Hexagonal SrPdGa from first principles

This crystal was derived from SrPdIn (P-62m) by replacing In by Ga.

Our DFT code relaxed the cell in PBEsol, with our DFT code's soft PAW datasets, plane waves to 420 eV, Gaussian smearing of 0.1 eV. A copy was also relaxed with the machine-learned potential PET-OMat-S, r2SCAN (our DFT code) and MS0 (VASP).

Computing times, on virtual CPUs of a shared AMD EPYC server
Method | k-points | One run
PBEsol (our DFT code) | 5×5×7 | 23 s on 1 CPU
r2SCAN (our DFT code) | 5×5×7 | 36 s on 1 CPU
MS0 (VASP) | 5×5×7 | not given
PET-OMat-S | n/a | under 1 s on 1 CPU
One run is the wall time to compute the 9-atom cell from scratch, at fixed geometry with those k-points, plus any analysis of its bands, orbitals and charges, which differs between methods.

MS0 is the first meta-GGA “made simple”. The density of states is a broadened average over interpolated bands, and can be 20% or more from the value at the Fermi level itself.

The crystal is hexagonal (P-62m). Its primitive cell in extended XYZ format, in Å:
9
Lattice="7.235 0 0 -3.6175 6.2657 0 0 0 4.2663" pbc="T T T"
Sr -2.104 3.644 0
Sr 4.208 0 0
Sr 1.513 2.621 0
Pd 0 0 0
Pd 3.617 2.089 2.133
Pd 0 4.177 2.133
Ga -0.843 1.461 2.133
Ga 1.687 0 2.133
Ga 2.774 4.805 2.133

Property | PBEsol | PET-OMat-S | r2SCAN | MS0
Formation energy (eV/atom) | −0.604 | −0.612 | −0.630 | −0.591
Volume per atom (Å³) | 21.49 | 22.92 | 22.21 | 22.10
Bulk modulus (GPa) | 64 | 55 | n/a | n/a
Density of states at E_F (states/eV per atom) | 0.54 | n/a | 0.51 | 0.52
Shear modulus (GPa) | 22 | 12 | n/a | n/a
Debye temperature from elasticity (K) | 219 | 166 | n/a | n/a
Highest phonon at Γ (cm⁻¹) | 168 | 160 | 168 | n/a

It has no band gap in PBEsol, and the states at the Fermi level are mainly Ga p.

At 0 K, PBEsol finds no imaginary vibration at the zone centre, though r2SCAN finds almost no stiffness against one strain.